Relaxed structures: KN2O2SF5

In KN2O2SF5, one S atom in 4 was replaced by P, Cl or Se. All runs used one cell of 44 atoms, in which the atoms and the lattice relaxed.

KN2O2SF5 (P21/m), relaxed in HSE06+D3(BJ):
{"group": "P2_1/m", "cell": {"a": 5.158, "b": 5.413, "c": 10.614, "beta": 101.55}, "sites": [["F", "2e", 0.3247, 0.75, 0.5269], ["F", "4f", 0.1048, 0.5434, 0.6491], ["F", "4f", 0.452, 0.0395, 0.3113], ["K", "2e", 0.0426, 0.75, 0.1507], ["N", "2e", 0.3045, 0.75, 0.832], ["N", "2e", 0.483, 0.25, 0.0775], ["O", "2e", 0.2528, 0.25, 0.0954], ["O", "2e", 0.4758, 0.75, 0.0336], ["S", "2e", 0.3288, 0.75, 0.6762]]}

P substituting for S in KN2O2SF5 (P21/m), 1 in 4, spin-polarized, relaxed in r2SCAN+D3(BJ):
44
Lattice="-5.1369 5.4012 0.0208 -5.1369 -5.4012 0.0208 3.0017 0 10.337" pbc="T T T"
O -7.875 1.35 0.382
O -2.798 1.35 0.52
N -2.838 -1.357 0.794
N -7.975 -1.344 0.815
O -4.073 -1.376 0.979
O -4.073 4.077 0.979
N -1.918 -1.355 1.738
K -5.316 1.35 1.666
K -5.144 -4.051 1.762
N -7.055 -1.346 1.758
F -3.493 -2.504 3.244
F -3.516 -0.199 3.214
F -3.516 2.899 3.214
F -8.63 -0.197 3.264
S -7.528 -1.363 3.394
S -2.391 -1.337 3.373
F -6.434 -2.501 3.674
F -1.274 -2.453 3.676
F -6.411 -0.248 3.697
F -1.297 -0.199 3.653
F -2.706 -1.325 4.927
F -2.706 4.025 4.927
F -4.704 -4.051 5.286
F -4.538 1.35 5.415
F -5.961 0.225 6.68
F -5.961 2.475 6.68
F -0.912 0.221 6.771
P 0.219 1.35 6.816
F -0.912 2.48 6.771
S -4.854 1.35 6.973
F -3.81 -2.915 7.085
F -3.747 0.2 7.121
F 1.327 0.215 7.064
F -3.747 2.501 7.121
N -5.331 1.35 8.609
K -2.058 -1.459 8.693
N -0.037 1.35 8.715
K -2.058 4.159 8.693
O -3.175 1.35 9.373
O -3.171 -4.051 9.589
N -4.413 1.35 9.554
N 0.721 1.35 9.716
O -4.517 -1.366 9.985
O 0.62 -1.335 9.965

P substituting for S in KN2O2SF5 (P21/m), 1 in 4, spin-polarized, relaxed in rVV10:
44
Lattice="-5.1506 5.4335 0.0249 -5.1506 -5.4335 0.0249 3.002 0 10.4056" pbc="T T T"
O -7.912 1.358 0.423
O -2.792 1.358 0.513
N -8.007 -1.36 0.809
N -2.857 -1.356 0.784
O -4.109 -1.366 0.973
O -4.109 4.082 0.973
N -1.915 -1.353 1.732
K -5.323 1.358 1.709
K -5.156 -4.075 1.788
N -7.065 -1.364 1.757
F -3.537 -2.525 3.281
F -8.688 -0.191 3.305
F -3.549 -0.154 3.254
F -3.549 2.871 3.254
S -7.551 -1.383 3.438
S -2.4 -1.334 3.413
F -6.421 -2.543 3.717
F -6.41 -0.233 3.739
F -1.271 -0.174 3.692
F -6.41 2.949 3.739
F -2.716 -1.321 4.996
F -2.716 4.037 4.996
F -4.655 -4.075 5.333
F -4.573 1.358 5.429
F -0.874 -2.923 6.702
F -6.025 0.206 6.727
F -0.909 0.203 6.791
F -0.909 2.514 6.791
P 0.242 1.358 6.884
S -4.89 1.358 7.018
F 1.371 0.194 7.141
F -3.78 -2.911 7.166
F -3.752 0.176 7.165
F -3.752 2.54 7.165
K -2.069 -1.41 8.721
N -5.376 1.358 8.698
K -2.069 4.127 8.721
N -0.1 1.358 8.765
O -3.182 1.358 9.465
O -3.169 -4.075 9.646
N -4.439 1.358 9.644
N 0.707 1.358 9.723
O -4.535 -1.371 10.032
O 0.616 -1.346 10.007

P substituting for S in KN2O2SF5 (P21/m), 1 in 4, spin-polarized, relaxed in HSE06+D3(BJ):
44
Lattice="-5.1738 5.4983 0.0106 -5.1738 -5.4983 0.0106 3.0441 0 10.3605" pbc="T T T"
O -7.905 1.375 0.354
O -2.793 1.375 0.524
N -8.048 -1.364 0.801
N -2.874 -1.385 0.791
O -4.099 -1.405 0.98
O -4.099 4.155 0.98
K -5.338 1.375 1.631
N -7.138 -1.359 1.735
N -1.964 -1.39 1.725
K -5.146 -4.124 1.75
F -3.502 -2.519 3.246
F -3.52 -0.24 3.211
F -3.52 2.989 3.211
F -8.676 -0.231 3.256
S -7.579 -1.382 3.361
S -2.405 -1.367 3.351
F -6.488 -2.509 3.617
F -1.297 -2.476 3.635
F -6.47 -0.273 3.646
F -1.314 -0.24 3.606
F -2.687 -1.35 4.901
F -2.687 4.099 4.901
F -4.792 -4.124 5.297
F -4.573 1.375 5.44
F -5.965 0.258 6.715
F -5.965 2.491 6.715
F -0.897 0.25 6.842
P 0.229 1.375 6.839
F -0.897 2.499 6.842
S -4.864 1.375 6.993
F -3.834 -2.996 7.061
F -3.766 0.236 7.125
F 1.34 0.247 7.051
F -3.766 2.513 7.125
N -5.317 1.375 8.618
K -2.083 -1.523 8.73
N 0.042 1.375 8.747
K -2.083 4.273 8.73
O -3.185 1.375 9.374
O -3.165 -4.124 9.622
N -4.412 1.375 9.557
N 0.775 1.375 9.764
O -4.562 -1.392 10.001
O 0.612 -1.357 9.991

Cl substituting for S in KN2O2SF5 (P21/m), 1 in 4, spin-polarized, relaxed in r2SCAN+D3(BJ):
44
Lattice="-5.1055 5.3407 0.0334 -5.1055 -5.3407 0.0334 2.9604 0 10.7139" pbc="T T T"
O -7.963 1.335 0.316
O -2.68 1.335 0.752
N -2.806 -1.366 0.881
N -7.911 -1.305 0.915
O -4.044 -1.361 1.046
O -4.044 4.032 1.046
K -5.17 -4.006 1.721
K -5.312 1.335 1.678
N -1.903 -1.404 1.842
N -7.008 -1.267 1.876
F -3.516 -2.499 3.347
F -3.504 -0.194 3.281
F -3.504 2.864 3.281
F -8.622 -0.171 3.38
S -7.5 -1.33 3.5
S -2.395 -1.341 3.467
F -1.289 -0.207 3.738
F -6.394 -2.463 3.772
F -6.402 -0.207 3.837
F -6.402 2.877 3.837
F -2.724 -1.298 5.019
F -2.724 3.968 5.019
F -4.576 -4.006 5.498
F -4.415 1.335 5.745
F -0.905 0.127 6.801
F -0.905 2.543 6.801
F -5.893 0.208 6.945
F -5.893 2.463 6.945
Cl 0.278 1.335 7.065
F -3.617 -2.772 7.187
F 1.488 0.101 7.154
S -4.805 1.335 7.287
F -3.699 0.184 7.487
F -3.699 2.486 7.487
N -5.36 1.335 8.9
K -2.039 -1.461 9.132
K -2.039 4.131 9.132
N -0.384 1.335 9.407
O -3.246 1.335 9.762
O -3.335 -4.006 9.883
N -4.486 1.335 9.891
N 0.564 1.335 10.235
O 0.634 -1.346 10.441
O -4.471 -1.324 10.474

Cl substituting for S in KN2O2SF5 (P21/m), 1 in 4, spin-polarized, relaxed in rVV10:
44
Lattice="-5.1541 5.4259 0.0275 -5.1541 -5.4259 0.0275 3.0004 0 10.5948" pbc="T T T"
O -7.963 1.356 0.4
O -2.753 1.356 0.654
N -2.843 -1.367 0.817
N -7.997 -1.346 0.844
O -4.097 -1.373 0.996
O -4.097 4.086 0.996
K -5.36 1.356 1.726
K -5.168 -4.069 1.77
N -1.908 -1.375 1.772
N -7.063 -1.338 1.799
F -3.542 -2.533 3.316
F -8.696 -0.18 3.343
F -3.554 -0.159 3.273
F -3.554 2.872 3.273
S -2.405 -1.336 3.449
S -7.559 -1.377 3.477
F -6.432 -2.542 3.749
F -1.277 -0.171 3.721
F -6.419 -0.23 3.795
F -6.419 2.943 3.795
F -2.731 -1.31 5.028
F -2.731 4.023 5.028
F -4.586 -4.069 5.31
F -4.54 1.356 5.595
F -0.855 -2.916 6.845
F -0.978 0.099 6.811
F -0.978 2.614 6.811
F -6.01 0.203 6.872
Cl 0.265 1.356 7.035
F -3.652 -2.771 7.241
F 1.502 0.058 7.213
S -4.883 1.356 7.18
F -3.745 0.175 7.346
F -3.745 2.538 7.346
K -2.046 -1.401 8.942
N -5.398 1.356 8.855
K -2.046 4.114 8.942
N -0.308 1.356 9.171
O -3.217 1.356 9.653
O -3.274 -4.069 9.777
N -4.474 1.356 9.818
N 0.64 1.356 10.019
O 0.638 -1.349 10.233
O -4.516 -1.364 10.261

Cl substituting for S in KN2O2SF5 (P21/m), 1 in 4, spin-polarized, relaxed in HSE06+D3(BJ):
44
Lattice="-5.1187 5.3995 0.0748 -5.1187 -5.3995 0.0748 2.8831 0 10.9814" pbc="T T T"
O -8.068 1.35 0.343
O -2.699 1.35 0.778
N -2.845 -1.394 0.964
N -7.964 -1.306 1.039
O -4.071 -1.39 1.14
O -4.071 4.089 1.14
K -5.315 1.35 1.732
K -5.229 -4.05 1.771
N -1.947 -1.441 1.912
N -7.066 -1.259 1.986
F -3.519 -2.522 3.432
F -3.5 -0.241 3.371
F -3.5 2.941 3.371
S -2.402 -1.38 3.53
F -8.637 -0.178 3.507
S -7.521 -1.32 3.605
F -1.298 -0.259 3.78
F -6.417 -2.441 3.855
F -6.43 -0.202 3.917
F -6.43 2.902 3.917
F -2.697 -1.338 5.08
F -2.697 4.038 5.08
F -4.623 -4.05 5.673
F -4.421 1.35 6.097
F -0.89 0.176 6.884
F -0.89 2.524 6.884
F -5.918 0.23 7.246
F 1.443 0.152 7.218
Cl 0.257 1.35 7.158
F -5.918 2.47 7.246
F -3.676 -2.852 7.293
S -4.853 1.35 7.617
F -3.76 0.211 7.847
F -3.76 2.489 7.847
N -5.45 1.35 9.196
K -2.192 -1.578 9.526
K -2.192 4.278 9.526
N -0.521 1.35 9.714
O -3.399 1.35 10.137
O -3.499 -4.05 10.188
N -4.629 1.35 10.217
N 0.424 1.35 10.527
O 0.497 -1.369 10.795
O -4.622 -1.331 10.87

Se substituting for S in KN2O2SF5 (P21/m), 1 in 4, relaxed in r2SCAN+D3(BJ) (doubtful):
44
Lattice="-5.1598 5.3736 0.0136 -5.1598 -5.3736 0.0136 3.0299 0 10.4095" pbc="T T T"
O -7.957 1.343 0.383
O -2.759 1.343 0.486
N -7.993 -1.342 0.813
N -2.833 -1.345 0.8
O -4.068 -1.347 0.986
O -4.068 4.034 0.986
K -5.308 1.343 1.629
K -5.225 -4.03 1.658
N -1.914 -1.35 1.744
N -7.074 -1.337 1.758
F -3.505 -2.492 3.235
F -8.665 -0.194 3.249
F -3.505 -0.186 3.223
F -3.505 2.873 3.223
S -7.552 -1.349 3.391
S -2.393 -1.338 3.377
F -6.447 -2.477 3.678
F -6.446 -0.223 3.691
F -1.287 -0.21 3.664
F -6.446 2.909 3.691
F -2.711 -1.33 4.93
F -2.711 4.017 4.93
F -4.584 -4.03 5.362
F -4.563 1.343 5.489
F -0.831 -2.904 6.733
F -0.939 0.122 6.72
F -5.991 0.217 6.747
F -0.939 2.565 6.72
S -4.889 1.343 7.046
Se 0.265 1.343 7.033
F 1.477 0.083 7.143
F -3.683 -2.769 7.157
F -3.779 0.193 7.199
F -3.779 2.494 7.199
N -5.377 1.343 8.679
K -2.023 -1.367 8.82
N -0.26 1.343 8.819
K -2.023 4.054 8.82
O -3.227 1.343 9.45
O -3.242 -4.03 9.494
N -4.464 1.343 9.628
N 0.699 1.343 9.724
O 0.655 -1.336 10.044
O -4.505 -1.351 10.057

Se substituting for S in KN2O2SF5 (P21/m), 1 in 4, relaxed in rVV10:
44
Lattice="-5.18 5.4337 0.0134 -5.18 -5.4337 0.0134 3.0425 0 10.4942" pbc="T T T"
O -7.964 1.358 0.415
O -2.765 1.358 0.544
N -8.046 -1.356 0.798
N -2.866 -1.361 0.785
O -4.119 -1.367 0.979
O -4.119 4.084 0.979
K -5.208 -4.075 1.708
N -7.102 -1.354 1.742
N -1.922 -1.362 1.729
K -5.332 1.358 1.68
F -3.545 -2.536 3.277
F -8.725 -0.18 3.29
F -3.552 -0.162 3.255
F -3.552 2.879 3.255
S -7.584 -1.373 3.422
S -2.404 -1.344 3.409
F -6.45 -2.534 3.698
F -6.443 -0.221 3.721
F -1.27 -0.183 3.684
F -6.443 2.938 3.721
F -2.716 -1.331 4.992
F -2.716 4.048 4.992
F -4.614 -4.075 5.345
F -4.585 1.358 5.506
F -0.856 -2.921 6.791
F -0.981 0.092 6.775
F -6.036 0.204 6.804
F -0.981 2.624 6.775
S -4.903 1.358 7.097
Se 0.27 1.358 7.061
F -3.658 -2.768 7.191
F 1.522 0.051 7.178
F -3.763 0.176 7.243
F -3.763 2.541 7.243
N -5.393 1.358 8.777
K -2.047 -1.385 8.862
K -2.047 4.102 8.862
N -0.259 1.358 8.959
O -3.199 1.358 9.537
O -3.225 -4.075 9.608
N -4.453 1.358 9.725
N 0.72 1.358 9.844
O -4.538 -1.368 10.108
O 0.642 -1.349 10.095

Se substituting for S in KN2O2SF5 (P21/m), 1 in 4, relaxed in HSE06+D3(BJ):
44
Lattice="-5.1846 5.4493 0.009 -5.1846 -5.4493 0.009 3.0539 0 10.4486" pbc="T T T"
O -7.979 1.362 0.357
O -2.755 1.362 0.463
N -8.037 -1.36 0.816
N -2.852 -1.365 0.807
O -4.078 -1.367 0.992
O -4.078 4.092 0.992
K -5.234 -4.087 1.627
K -5.318 1.362 1.597
N -1.947 -1.371 1.745
N -7.131 -1.354 1.754
F -3.505 -2.499 3.244
F -3.504 -0.219 3.229
F -3.504 2.943 3.229
F -8.69 -0.226 3.253
S -7.585 -1.367 3.377
S -2.4 -1.358 3.368
F -6.486 -2.486 3.646
F -1.301 -0.238 3.637
F -1.301 -2.475 3.653
F -6.486 -0.25 3.662
F -2.694 -1.348 4.917
F -2.694 4.072 4.917
F -4.619 -4.087 5.416
F -4.606 1.362 5.533
F -6.004 0.245 6.8
F -0.918 0.151 6.78
F -6.004 2.48 6.8
F -0.918 2.574 6.78
S -4.909 1.362 7.084
Se 0.275 1.362 7.084
F -3.708 -2.841 7.187
F 1.477 0.116 7.178
F -3.806 0.224 7.222
F -3.806 2.5 7.222
N -5.372 1.362 8.707
N -0.23 1.362 8.843
K -2.042 -1.383 8.879
K -2.042 4.108 8.879
O -3.26 -4.087 9.516
O -3.246 1.362 9.471
N -4.472 1.362 9.65
N 0.716 1.362 9.749
O -4.536 -1.37 10.106
O 0.649 -1.355 10.097
